Relaxed structures: Fe3Co2Ni

Films of Fe3Co2Ni with (11-20) faces were cut to different thicknesses. Each has the bulk's composition, and bare surfaces. Indices refer to the conventional cell of the ordered crystal (P-3m1). On the cubic axes of the simpler crystal in which Co and Ni aren't told apart, (11-20) is of the type {110}. The in-plane lattice was held at the bulk's, and all atoms relaxed.

Fe3Co2Ni (P-3m1), spin-polarized, relaxed in PBE:
{"group": "P-3m1", "cell": {"a": 4.023, "c": 4.939}, "sites": [["Co", "2d", "1/3", "2/3", 0.1705], ["Fe", "1a", 0, 0, 0], ["Fe", "2d", "1/3", "2/3", 0.6714], ["Ni", "1b", 0, 0, 0.5]]}

The (11-20) surface of Fe3Co2Ni (P-3m1), 4.0 Å film, spin-polarized, relaxed in PBE:
12
Lattice="4.9391 0 0 0 6.9686 0 0 0 15.0117" pbc="T T F"
Fe 1.624 1.161 6.451
Fe 0 3.484 6.481
Fe 3.315 5.808 6.451
Co 4.096 1.164 6.646
Ni 2.47 3.484 6.628
Co 0.843 5.804 6.646
Ni 2.47 0 8.384
Co 0.843 2.32 8.366
Co 4.096 4.649 8.366
Fe 0 0 8.53
Fe 3.315 2.323 8.561
Fe 1.624 4.645 8.561

The (11-20) surface of Fe3Co2Ni (P-3m1), 6.0 Å film, spin-polarized, relaxed in PBE:
18
Lattice="4.9391 0 0 0 6.9686 0 0 0 17.0233" pbc="T T F"
Fe 1.638 1.157 6.449
Fe 3.301 5.812 6.449
Fe 0 3.484 6.468
Co 4.118 1.161 6.611
Ni 2.47 3.484 6.611
Co 0.821 5.808 6.611
Fe 0 0 8.512
Ni 2.47 0 8.512
Co 0.855 2.319 8.512
Fe 3.333 2.312 8.512
Co 4.084 4.65 8.512
Fe 1.606 4.656 8.512
Co 4.118 1.161 10.413
Ni 2.47 3.484 10.413
Co 0.821 5.808 10.413
Fe 1.638 1.157 10.574
Fe 0 3.484 10.556
Fe 3.301 5.812 10.574

The (11-20) surface of Fe3Co2Ni (P-3m1), 8.0 Å film, spin-polarized, relaxed in PBE:
24
Lattice="4.9391 0 0 0 6.9686 0 0 0 19.035" pbc="T T F"
Fe 1.618 1.162 6.432
Fe 3.321 5.806 6.432
Fe 0 3.484 6.46
Co 4.102 1.167 6.626
Ni 2.47 3.484 6.611
Co 0.837 5.802 6.626
Ni 2.47 0 8.437
Fe 0 0 8.513
Co 0.838 2.321 8.489
Fe 3.307 2.325 8.529
Fe 1.632 4.644 8.529
Co 4.101 4.648 8.489
Fe 1.632 1.16 10.506
Co 4.101 1.163 10.546
Fe 0 3.484 10.522
Co 0.838 5.805 10.546
Fe 3.307 5.809 10.506
Ni 2.47 3.484 10.598
Ni 2.47 0 12.424
Co 0.837 2.318 12.409
Co 4.102 4.651 12.409
Fe 0 0 12.575
Fe 3.321 2.322 12.603
Fe 1.618 4.647 12.603
